Relaxed structures: CdHg4S2Se3

In CdHg4S2Se3, every Hg atom was replaced by Be, Mg or Pb. Each began in the structure of CdHg4S2Se3, and the atoms and the lattice relaxed within its symmetry.

CdHg4S2Se3 (Imm2), relaxed in mBEEF (VASP):
{"group": "Imm2", "cell": {"a": 4.307, "b": 4.308, "c": 30.35}, "sites": [["Cd", "2a", 0, 0, 0.4978], ["Hg", "2a", 0, 0, 0.1017], ["Hg", "2a", 0, 0, 0.3002], ["Hg", "2a", 0, 0, 0.7053], ["Hg", "2a", 0, 0, 0.8949], ["S", "2b", 0, 0.5, 0.2529], ["S", "2b", 0, 0.5, 0.8474], ["Se", "2b", 0, 0.5, 0.0497], ["Se", "2b", 0, 0.5, 0.4464], ["Se", "2b", 0, 0.5, 0.6536]]}

CdHg4S2Se3 (Imm2), relaxed in HSE06 (our DFT code):
{"group": "Imm2", "cell": {"a": 4.296, "b": 4.296, "c": 30.273}, "sites": [["Cd", "2b", 0, 0.5, 0.5021], ["Hg", "2b", 0, 0.5, 0.1055], ["Hg", "2b", 0, 0.5, 0.2942], ["Hg", "2b", 0, 0.5, 0.6998], ["Hg", "2b", 0, 0.5, 0.8984], ["S", "2a", 0, 0, 0.247], ["S", "2a", 0, 0, 0.6527], ["Se", "2a", 0, 0, 0.0534], ["Se", "2a", 0, 0, 0.4506], ["Se", "2a", 0, 0, 0.8463]]}

CdHg4S2Se3 (Imm2), relaxed in LDA (CP2K):
{"group": "Imm2", "cell": {"a": 4.231, "b": 4.232, "c": 29.739}, "sites": [["Cd", "2a", 0, 0, 0.5022], ["Hg", "2a", 0, 0, 0.1057], ["Hg", "2a", 0, 0, 0.294], ["Hg", "2a", 0, 0, 0.6998], ["Hg", "2a", 0, 0, 0.8984], ["S", "2b", 0, 0.5, 0.2469], ["S", "2b", 0, 0.5, 0.6527], ["Se", "2b", 0, 0.5, 0.0534], ["Se", "2b", 0, 0.5, 0.4507], ["Se", "2b", 0, 0.5, 0.8462]]}

CdHg4S2Se3 (Imm2), relaxed in AM05 (SIESTA):
{"group": "Imm2", "cell": {"a": 4.287, "b": 4.287, "c": 30.276}, "sites": [["Cd", "2b", 0, 0.5, 0.5023], ["Hg", "2b", 0, 0.5, 0.1058], ["Hg", "2b", 0, 0.5, 0.2936], ["Hg", "2b", 0, 0.5, 0.6997], ["Hg", "2b", 0, 0.5, 0.8986], ["S", "2a", 0, 0, 0.2467], ["S", "2a", 0, 0, 0.6528], ["Se", "2a", 0, 0, 0.0534], ["Se", "2a", 0, 0, 0.4509], ["Se", "2a", 0, 0, 0.8461]]}

CdBe4S2Se3 (Imm2), relaxed in r2SCAN (our DFT code):
{"group": "Imm2", "cell": {"a": 3.657, "b": 3.657, "c": 26.871}, "sites": [["Be", "2b", 0, 0.5, 0.1178], ["Be", "2b", 0, 0.5, 0.29], ["Be", "2b", 0, 0.5, 0.7041], ["Be", "2b", 0, 0.5, 0.8862], ["Cd", "2b", 0, 0.5, 0.502], ["S", "2a", 0, 0, 0.2471], ["S", "2a", 0, 0, 0.661], ["Se", "2a", 0, 0, 0.0708], ["Se", "2a", 0, 0, 0.4331], ["Se", "2a", 0, 0, 0.8381]]}

CdBe4S2Se3 (Imm2), relaxed in PBEsol (our DFT code):
{"group": "Imm2", "cell": {"a": 3.632, "b": 3.632, "c": 26.667}, "sites": [["Be", "2b", 0, 0.5, 0.1179], ["Be", "2b", 0, 0.5, 0.2898], ["Be", "2b", 0, 0.5, 0.7041], ["Be", "2b", 0, 0.5, 0.8863], ["Cd", "2b", 0, 0.5, 0.502], ["S", "2a", 0, 0, 0.247], ["S", "2a", 0, 0, 0.661], ["Se", "2a", 0, 0, 0.0708], ["Se", "2a", 0, 0, 0.4331], ["Se", "2a", 0, 0, 0.838]]}

CdBe4S2Se3 (Imm2), relaxed in mBEEF (VASP):
{"group": "Imm2", "cell": {"a": 3.652, "b": 3.652, "c": 26.856}, "sites": [["Be", "2a", 0, 0, 0.114], ["Be", "2a", 0, 0, 0.2959], ["Be", "2a", 0, 0, 0.7099], ["Be", "2a", 0, 0, 0.8822], ["Cd", "2a", 0, 0, 0.498], ["S", "2b", 0, 0.5, 0.2528], ["S", "2b", 0, 0.5, 0.8389], ["Se", "2b", 0, 0.5, 0.0673], ["Se", "2b", 0, 0.5, 0.429], ["Se", "2b", 0, 0.5, 0.6619]]}

CdBe4S2Se3 (Imm2), relaxed in HSE06 (our DFT code):
{"group": "Imm2", "cell": {"a": 3.649, "b": 3.649, "c": 26.803}, "sites": [["Be", "2a", 0, 0, 0.118], ["Be", "2a", 0, 0, 0.2899], ["Be", "2a", 0, 0, 0.7041], ["Be", "2a", 0, 0, 0.886], ["Cd", "2a", 0, 0, 0.502], ["S", "2b", 0, 0.5, 0.2471], ["S", "2b", 0, 0.5, 0.6611], ["Se", "2b", 0, 0.5, 0.071], ["Se", "2b", 0, 0.5, 0.4328], ["Se", "2b", 0, 0.5, 0.838]]}

CdMg4S2Se3 (Imm2), relaxed in r2SCAN (our DFT code):
{"group": "Imm2", "cell": {"a": 4.164, "b": 4.164, "c": 29.139}, "sites": [["Cd", "2a", 0, 0, 0.4976], ["Mg", "2a", 0, 0, 0.1046], ["Mg", "2a", 0, 0, 0.2993], ["Mg", "2a", 0, 0, 0.7076], ["Mg", "2a", 0, 0, 0.8909], ["S", "2b", 0, 0.5, 0.2536], ["S", "2b", 0, 0.5, 0.845], ["Se", "2b", 0, 0.5, 0.0533], ["Se", "2b", 0, 0.5, 0.4419], ["Se", "2b", 0, 0.5, 0.6562]]}

CdMg4S2Se3 (Imm2), relaxed in PBEsol (our DFT code):
{"group": "Imm2", "cell": {"a": 4.158, "b": 4.158, "c": 28.949}, "sites": [["Cd", "2b", 0, 0.5, 0.4975], ["Mg", "2b", 0, 0.5, 0.1041], ["Mg", "2b", 0, 0.5, 0.2995], ["Mg", "2b", 0, 0.5, 0.7077], ["Mg", "2b", 0, 0.5, 0.8912], ["S", "2a", 0, 0, 0.2537], ["S", "2a", 0, 0, 0.8452], ["Se", "2a", 0, 0, 0.0526], ["Se", "2a", 0, 0, 0.4425], ["Se", "2a", 0, 0, 0.656]]}

CdMg4S2Se3 (Imm2), relaxed in mBEEF (VASP):
{"group": "Imm2", "cell": {"a": 4.158, "b": 4.159, "c": 29.163}, "sites": [["Cd", "2a", 0, 0, 0.5021], ["Mg", "2a", 0, 0, 0.1094], ["Mg", "2a", 0, 0, 0.2924], ["Mg", "2a", 0, 0, 0.701], ["Mg", "2a", 0, 0, 0.895], ["S", "2b", 0, 0.5, 0.2466], ["S", "2b", 0, 0.5, 0.6554], ["Se", "2b", 0, 0.5, 0.0585], ["Se", "2b", 0, 0.5, 0.446], ["Se", "2b", 0, 0.5, 0.8437]]}

CdMg4S2Se3 (Imm2), relaxed in HSE06 (our DFT code):
{"group": "Imm2", "cell": {"a": 4.168, "b": 4.169, "c": 29.148}, "sites": [["Cd", "2b", 0, 0.5, 0.4975], ["Mg", "2b", 0, 0.5, 0.1046], ["Mg", "2b", 0, 0.5, 0.2993], ["Mg", "2b", 0, 0.5, 0.7078], ["Mg", "2b", 0, 0.5, 0.8908], ["S", "2a", 0, 0, 0.2537], ["S", "2a", 0, 0, 0.8449], ["Se", "2a", 0, 0, 0.0533], ["Se", "2a", 0, 0, 0.4419], ["Se", "2a", 0, 0, 0.6563]]}

CdPb4S2Se3 (Imm2), unstable to distortion according to a learned potential, relaxed in PBEsol (our DFT code):
{"group": "Imm2", "cell": {"a": 4.548, "b": 4.551, "c": 33.777}, "sites": [["Cd", "2b", 0, 0.5, 0.4981], ["Pb", "2b", 0, 0.5, 0.0937], ["Pb", "2b", 0, 0.5, 0.3027], ["Pb", "2b", 0, 0.5, 0.703], ["Pb", "2b", 0, 0.5, 0.9024], ["S", "2a", 0, 0, 0.2528], ["S", "2a", 0, 0, 0.8525], ["Se", "2a", 0, 0, 0.0393], ["Se", "2a", 0, 0, 0.457], ["Se", "2a", 0, 0, 0.6484]]}

CdPb4S2Se3 (Imm2), unstable to distortion according to a learned potential, relaxed in mBEEF (VASP):
{"group": "Imm2", "cell": {"a": 4.623, "b": 4.632, "c": 33.822}, "sites": [["Cd", "2b", 0, 0.5, 0.4981], ["Pb", "2b", 0, 0.5, 0.0942], ["Pb", "2b", 0, 0.5, 0.3025], ["Pb", "2b", 0, 0.5, 0.7032], ["Pb", "2b", 0, 0.5, 0.9019], ["S", "2a", 0, 0, 0.2528], ["S", "2a", 0, 0, 0.8522], ["Se", "2a", 0, 0, 0.04], ["Se", "2a", 0, 0, 0.4563], ["Se", "2a", 0, 0, 0.6488]]}

CdPb4S2Se3 (Imm2), unstable to distortion according to a learned potential, relaxed in HSE06 (our DFT code):
{"group": "Imm2", "cell": {"a": 4.606, "b": 4.631, "c": 33.846}, "sites": [["Cd", "2a", 0, 0, 0.498], ["Pb", "2a", 0, 0, 0.0938], ["Pb", "2a", 0, 0, 0.3026], ["Pb", "2a", 0, 0, 0.703], ["Pb", "2a", 0, 0, 0.9022], ["S", "2b", 0, 0.5, 0.2529], ["S", "2b", 0, 0.5, 0.8525], ["Se", "2b", 0, 0.5, 0.0396], ["Se", "2b", 0, 0.5, 0.4568], ["Se", "2b", 0, 0.5, 0.6486]]}

CdPb4S2Se3 (Imm2), unstable to distortion according to a learned potential, relaxed in AM05 (SIESTA):
{"group": "Imm2", "cell": {"a": 4.626, "b": 4.629, "c": 33.656}, "sites": [["Cd", "2a", 0, 0, 0.5019], ["Pb", "2a", 0, 0, 0.0977], ["Pb", "2a", 0, 0, 0.2969], ["Pb", "2a", 0, 0, 0.6972], ["Pb", "2a", 0, 0, 0.9063], ["S", "2b", 0, 0.5, 0.2472], ["S", "2b", 0, 0.5, 0.6474], ["Se", "2b", 0, 0.5, 0.0432], ["Se", "2b", 0, 0.5, 0.4606], ["Se", "2b", 0, 0.5, 0.8516]]}

CdPb4S2Se3 (Imm2), held on the lattice of CdHg4S2Se3, relaxed in r2SCAN (our DFT code):
{"group": "Imm2", "cell": {"a": 4.303, "b": 4.304, "c": 30.208}, "sites": [["Cd", "2b", 0, 0.5, 0.5023], ["Pb", "2b", 0, 0.5, 0.0981], ["Pb", "2b", 0, 0.5, 0.296], ["Pb", "2b", 0, 0.5, 0.697], ["Pb", "2b", 0, 0.5, 0.9066], ["S", "2a", 0, 0, 0.2466], ["S", "2a", 0, 0, 0.6475], ["Se", "2a", 0, 0, 0.0428], ["Se", "2a", 0, 0, 0.4618], ["Se", "2a", 0, 0, 0.8514]]}

CdPb4S2Se3 (Imm2), held on the lattice of CdHg4S2Se3, relaxed in PBEsol (our DFT code):
{"group": "Imm2", "cell": {"a": 4.266, "b": 4.266, "c": 29.965}, "sites": [["Cd", "2a", 0, 0, 0.5023], ["Pb", "2a", 0, 0, 0.0983], ["Pb", "2a", 0, 0, 0.2956], ["Pb", "2a", 0, 0, 0.6971], ["Pb", "2a", 0, 0, 0.9067], ["S", "2b", 0, 0.5, 0.2464], ["S", "2b", 0, 0.5, 0.6473], ["Se", "2b", 0, 0.5, 0.043], ["Se", "2b", 0, 0.5, 0.4618], ["Se", "2b", 0, 0.5, 0.8515]]}

CdPb4S2Se3 (Imm2), held on the lattice of CdHg4S2Se3, relaxed in mBEEF (VASP):
{"group": "Imm2", "cell": {"a": 4.308, "b": 4.309, "c": 30.331}, "sites": [["Cd", "2a", 0, 0, 0.4977], ["Pb", "2a", 0, 0, 0.0938], ["Pb", "2a", 0, 0, 0.3029], ["Pb", "2a", 0, 0, 0.7037], ["Pb", "2a", 0, 0, 0.9018], ["S", "2b", 0, 0.5, 0.2532], ["S", "2b", 0, 0.5, 0.8524], ["Se", "2b", 0, 0.5, 0.0388], ["Se", "2b", 0, 0.5, 0.4569], ["Se", "2b", 0, 0.5, 0.6487]]}

CdPb4S2Se3 (Imm2), held on the lattice of CdHg4S2Se3, relaxed in HSE06 (our DFT code):
{"group": "Imm2", "cell": {"a": 4.297, "b": 4.298, "c": 30.255}, "sites": [["Cd", "2a", 0, 0, 0.5022], ["Pb", "2a", 0, 0, 0.0981], ["Pb", "2a", 0, 0, 0.296], ["Pb", "2a", 0, 0, 0.6971], ["Pb", "2a", 0, 0, 0.9065], ["S", "2b", 0, 0.5, 0.2467], ["S", "2b", 0, 0.5, 0.6476], ["Se", "2b", 0, 0.5, 0.0429], ["Se", "2b", 0, 0.5, 0.4615], ["Se", "2b", 0, 0.5, 0.8513]]}
